Relaxed structures: K2LiAlH6

In K2LiAlH6, a fraction x of the K atoms was replaced by Cs. Every composition used one cell of 10 atoms with 2 of these sites, and the atoms and the lattice relaxed.

K2LiAlH6 (Fm-3m), relaxed in PBEsol (VASP):
{"group": "Fm-3m", "cell": {"a": 7.713}, "sites": [["Al", "4b", 0, 0, 0.5], ["H", "24e", 0, 0, 0.2689], ["K", "8c", 0.25, 0.25, 0.25], ["Li", "4a", 0, 0, 0]]}

K2LiAlH6 (Fm-3m), relaxed in AM05 (Quantum ESPRESSO):
{"group": "Fm-3m", "cell": {"a": 7.776}, "sites": [["Al", "4b", 0, 0, 0.5], ["H", "24e", 0, 0, 0.27], ["K", "8c", 0.25, 0.25, 0.25], ["Li", "4a", 0, 0, 0]]}

K2LiAlH6 (Fm-3m), relaxed in TPSSh (VASP):
{"group": "Fm-3m", "cell": {"a": 7.724}, "sites": [["Al", "4b", 0, 0, 0.5], ["H", "24e", 0, 0, 0.2708], ["K", "8c", 0.25, 0.25, 0.25], ["Li", "4a", 0, 0, 0]]}

CsKLiAlH6 (F-43m), relaxed in AM05 (Quantum ESPRESSO):
{"group": "F-43m", "cell": {"a": 8.119}, "sites": [["Al", "4b", 0, 0, 0.5], ["Cs", "4d", 0.25, 0.25, 0.75], ["H", "24f", 0, 0, 0.2777], ["K", "4c", 0.25, 0.25, 0.25], ["Li", "4a", 0, 0, 0]]}

CsKLiAlH6 (F-43m), relaxed in r2SCAN (GPAW):
{"group": "F-43m", "cell": {"a": 8.151}, "sites": [["Al", "4b", 0, 0, 0.5], ["Cs", "4d", 0.25, 0.25, 0.75], ["H", "24f", 0, 0, 0.2799], ["K", "4c", 0.25, 0.25, 0.25], ["Li", "4a", 0, 0, 0]]}

CsKLiAlH6 (F-43m), relaxed in TPSSh (VASP):
{"group": "F-43m", "cell": {"a": 8.086}, "sites": [["Al", "4b", 0, 0, 0.5], ["Cs", "4d", 0.25, 0.25, 0.75], ["H", "24f", 0, 0, 0.279], ["K", "4c", 0.25, 0.25, 0.25], ["Li", "4a", 0, 0, 0]]}

CsKLiAlH6 (F-43m), relaxed in HSE06 (VASP):
{"group": "F-43m", "cell": {"a": 8.151}, "sites": [["Al", "4b", 0, 0, 0.5], ["Cs", "4d", 0.25, 0.25, 0.75], ["H", "24f", 0, 0, 0.2797], ["K", "4c", 0.25, 0.25, 0.25], ["Li", "4a", 0, 0, 0]]}

Cs2LiAlH6 (Fm-3m), unstable to distortion according to a learned potential, relaxed in AM05 (Quantum ESPRESSO):
{"group": "Fm-3m", "cell": {"a": 8.377}, "sites": [["Al", "4b", 0, 0, 0.5], ["Cs", "8c", 0.25, 0.25, 0.25], ["H", "24e", 0, 0, 0.2837], ["Li", "4a", 0, 0, 0]]}
